Computed properties of RbTlIn2I4 (P2/m)

The starting structure is a calculated one from the Alexandria database (agm004781648).

Method
Our DFT code relaxed the cell in PBEsol, with our DFT code's soft PAW datasets, plane waves to 420 eV, Gaussian smearing of 0.02 eV. A copy was also relaxed with the hybrid HSE06 (our DFT code), the hybrid PBEsol0+SOC (our DFT code) and the machine-learned potential PET-MAD-S 1.6.

Computing times, on virtual CPUs of a shared AMD EPYC server
Method | k-points | One run
PBEsol (our DFT code) | 3×5×3 | 32 s on 1 CPU
r2SCAN (VASP) | 3×5×3 | not given
mBEEF (VASP) | 3×5×3 | not given
PBEsol0+SOC (our DFT code) | 2×4×2 | 4.2 min on 4 CPUs
HSE06 (our DFT code) | 2×4×2 | 41 s on 2 CPUs
PET-MAD-S 1.6 | n/a | under 1 s on 1 CPU
One run is the wall time to compute the 8-atom cell from scratch, at fixed geometry with those k-points, plus any analysis of its bands, orbitals and charges, which differs between methods. Semilocal runs correct the energies, forces and stresses of PBEsol0+SOC (our DFT code) and HSE06 (our DFT code) for a coarse k-mesh, and a single run's time leaves them out.

The formation energy's elemental references include the I2 molecule. PBEsol0 is a global hybrid on PBEsol. The HSE06 k-mesh is coarse, which can put its gap about 0.05 eV off.

Properties
Property | PBEsol | HSE06 | PBEsol0+SOC | PET-MAD-S 1.6
Band gap (eV) | 1.66 | 2.64 | 2.66 | n/a
Formation energy (eV/atom) | −0.858 | −0.911 | n/a | −0.986
Volume per atom (Å³) | 42.07 | 45.95 | 42.66 | 44.41
Bulk modulus (GPa) | 16 | 13 | 16 | 14
Mean electronic permittivity | 5.75 | n/a | n/a | n/a
Shear modulus (GPa) | 6 | 6 | 6 | 5
Debye temperature from elasticity (K) | 107 | 101 | 106 | 99

In PBEsol the gap is direct; the valence edge is mainly I p and In s; the conduction edge is mainly In p and Tl p.

Stability
At 0 K, PBEsol finds a vibration that is very soft or unstable, though r2SCAN in the program VASP finds no imaginary vibration at the zone centre.

Structure
The crystal is monoclinic (P2/m). Its primitive cell in POSCAR format:
RbTlIn2I4
1.0
8.524 0 0.0089
0 4.914 0
-2.8378 0 8.0326
Rb In I Tl
1 2 4 1
Direct
0 0 0
0.5 0.5 0
0.5 0 0.5
0.2572 0 0.7472
0.7428 0 0.2528
0.2618 0.5 0.2594
0.7382 0.5 0.7406
0 0.5 0.5

Rb has 6 I at 3.55 Å; Tl has 6 I at 3.49 to 3.50 Å; In has 6 I at 3.41 to 3.46 Å.